Relaxed structures: SnSi7C8

In SnSi7C8, every Sn atom was replaced by Ge, Nb or Pb. Each began in the structure of SnSi7C8, and the atoms and the lattice relaxed within its symmetry.

NbSi7C8 (P3m1), relaxed in PBEsol (VASP):
{"group": "P3m1", "cell": {"a": 3.103, "c": 20.694}, "sites": [["C", "1a", 0, 0, 0.0057], ["C", "1a", 0, 0, 0.2488], ["C", "1a", 0, 0, 0.4918], ["C", "1a", 0, 0, 0.7632], ["C", "1b", "1/3", "2/3", 0.1269], ["C", "1b", "1/3", "2/3", 0.6129], ["C", "1c", "2/3", "1/3", 0.37], ["C", "1c", "2/3", "1/3", 0.8838], ["Nb", "1b", "1/3", "2/3", 0.7165], ["Si", "1a", 0, 0, 0.0973], ["Si", "1a", 0, 0, 0.3405], ["Si", "1a", 0, 0, 0.5841], ["Si", "1a", 0, 0, 0.8541], ["Si", "1b", "1/3", "2/3", 0.2188], ["Si", "1c", "2/3", "1/3", 0.462], ["Si", "1c", "2/3", "1/3", 0.9756]]}

PbSi7C8 (P3m1), relaxed in PBEsol (VASP):
{"group": "P3m1", "cell": {"a": 3.152, "c": 20.824}, "sites": [["C", "1a", 0, 0, 0.0074], ["C", "1a", 0, 0, 0.2484], ["C", "1a", 0, 0, 0.4893], ["C", "1a", 0, 0, 0.7692], ["C", "1b", "1/3", "2/3", 0.1275], ["C", "1b", "1/3", "2/3", 0.6078], ["C", "1c", "2/3", "1/3", 0.3685], ["C", "1c", "2/3", "1/3", 0.8865], ["Pb", "1b", "1/3", "2/3", 0.7175], ["Si", "1a", 0, 0, 0.098], ["Si", "1a", 0, 0, 0.3391], ["Si", "1a", 0, 0, 0.5802], ["Si", "1a", 0, 0, 0.8571], ["Si", "1b", "1/3", "2/3", 0.2185], ["Si", "1c", "2/3", "1/3", 0.4595], ["Si", "1c", "2/3", "1/3", 0.9775]]}
